Na3BiSe3 (P213)

Na3BiSe3 was derived from Na3SbSe3 (P213) by replacing Sb by Bi.

We optimised the atoms and lattice with plane-wave PBE in VASP, keeping the symmetry. We then ran the hybrid HSE06@PBE (GPAW) on the result. For comparison we relaxed it with the machine-learned potential PET-OMAD-S.

Computing times, on virtual CPUs of a shared server
Method | k-points | One run
PBE (VASP) | 3×3×3 | not given
HSE06@PBE (GPAW) | 2×2×2 | 5.5 min on 8 CPUs
PET-OMAD-S | n/a | under 1 s on 1 CPU
One run is the wall time to compute the 28-atom cell from scratch, at fixed geometry with those k-points, plus any analysis of its bands, orbitals and charges, which differs between methods.

Spin-orbit coupling is left out of the properties listed below, though the crystal holds Bi. In PBE, the valence edge lies off the points of symmetry and was only roughly located, which at times puts the hole mass 10% or more off.

data_Na3BiSe3
_symmetry_space_group_name_H-M 'P213'
_symmetry_Int_Tables_number 198
_cell_length_a 9.031
_cell_length_b 9.031
_cell_length_c 9.031
_cell_angle_alpha 90
_cell_angle_beta 90
_cell_angle_gamma 90
loop_
_atom_site_label
_atom_site_fract_x
_atom_site_fract_y
_atom_site_fract_z
Na1 0.0761 0.9239 0.4239
Na2 0.3257 0.3257 0.3257
Na3 0.1849 0.3151 0.6849
Se1 0.0027 0.2589 0.3784
Bi1 0.0485 0.0485 0.0485

Property | Method and value
Band gap (eV) | PBE gives 1.83, HSE06@PBE gives 2.53
Formation energy (eV/atom) | PBE gives −0.846, PET-OMAD-S gives −0.834
Volume per atom (Å³) | PBE gives 26.30, PET-OMAD-S gives 24.81
Bulk modulus (GPa) | PET-OMAD-S gives 22
Harmonic-mean electron mass (m_e) | PBE gives 0.890
Harmonic-mean hole mass (m_e) | PBE gives 1.64

In PBE the gap is indirect; the valence edge is mainly Se p; the conduction edge is mainly Bi p and Se p. Local-orbital LDA in the program CP2K disagrees on the harmonic-mean hole mass, giving 1.09 m_e.

At 0 K, PET-OMAD-S finds no imaginary vibration at the zone centre.